Relaxed structures: NaHF2

In NaHF2, every Na atom was replaced by Li or Ag. Each began in the structure of NaHF2, and the atoms and the lattice relaxed within its symmetry.

AgHF2 (R-3m), held on the lattice of NaHF2, relaxed in PBEsol (VASP):
{"group": "R-3m", "cell": {"a": 3.464, "c": 13.764}, "sites": [["Ag", "3a", 0, 0, 0], ["F", "6c", 0, 0, 0.4187], ["H", "3b", 0, 0, 0.5]]}
